Relaxed structures: Bi4Ti3O12

Biaxial strain was applied to Bi4Ti3O12 in the (001) plane. Positive strain is tensile. The atoms and the rest of the lattice relaxed, so that the only stress is the imposed one.

Bi4Ti3O12 (C2/m), -0.8% biaxial strain in the (001) plane, relaxed in PBE (VASP):
{"group": "C2/m", "cell": {"a": 5.504, "b": 5.405, "c": 17.108, "beta": 96.36}, "sites": [["Bi", "4i", 0.1264, 0, 0.1324], ["Bi", "4i", 0.2497, 0.5, 0.5765], ["O", "4e", 0.25, 0.25, 0], ["O", "4h", 0, 0.2495, 0.5], ["O", "4i", 0.0221, 0.5, 0.1179], ["O", "4i", 0.1357, 0.5, 0.361], ["O", "8j", 0.1751, 0.2593, 0.7681], ["Ti", "2b", 0, 0.5, 0], ["Ti", "4i", 0.1104, 0.5, 0.2558]]}

Bi4Ti3O12 (C2/m), +0.8% biaxial strain in the (001) plane, relaxed in PBE (VASP):
{"group": "C2/m", "cell": {"a": 5.593, "b": 5.492, "c": 16.889, "beta": 96.07}, "sites": [["Bi", "4i", 0.1266, 0, 0.1316], ["Bi", "4i", 0.2408, 0.5, 0.5766], ["O", "4e", 0.25, 0.25, 0], ["O", "4h", 0, 0.2507, 0.5], ["O", "4i", 0.0178, 0.5, 0.118], ["O", "4i", 0.1246, 0.5, 0.3588], ["O", "8j", 0.1818, 0.2591, 0.7694], ["Ti", "2b", 0, 0.5, 0], ["Ti", "4i", 0.1078, 0.5, 0.2526]]}

Bi4Ti3O12 (C2/m), +1.6% biaxial strain in the (001) plane, relaxed in PBE (VASP):
{"group": "C2/m", "cell": {"a": 5.637, "b": 5.536, "c": 16.801, "beta": 95.91}, "sites": [["Bi", "4i", 0.1267, 0, 0.1311], ["Bi", "4i", 0.2361, 0.5, 0.5766], ["O", "4e", 0.25, 0.25, 0], ["O", "4h", 0, 0.2516, 0.5], ["O", "4i", 0.0156, 0.5, 0.1179], ["O", "4i", 0.1189, 0.5, 0.3575], ["O", "8j", 0.185, 0.2587, 0.7703], ["Ti", "2b", 0, 0.5, 0], ["Ti", "4i", 0.107, 0.5, 0.2509]]}

Bi4Ti3O12 (C2/m), +1.6% biaxial strain in the (001) plane, other dimensions held, relaxed in PBE (VASP):
{"group": "C2/m", "cell": {"a": 5.637, "b": 5.536, "c": 16.993, "beta": 96.32}, "sites": [["Bi", "4i", 0.1276, 0, 0.1306], ["Bi", "4i", 0.234, 0.5, 0.5766], ["O", "4e", 0.25, 0.25, 0], ["O", "4h", 0, 0.252, 0.5], ["O", "4i", 0.0149, 0.5, 0.1173], ["O", "4i", 0.1163, 0.5, 0.3562], ["O", "8j", 0.1861, 0.2587, 0.771], ["Ti", "2b", 0, 0.5, 0], ["Ti", "4i", 0.106, 0.5, 0.2504]]}
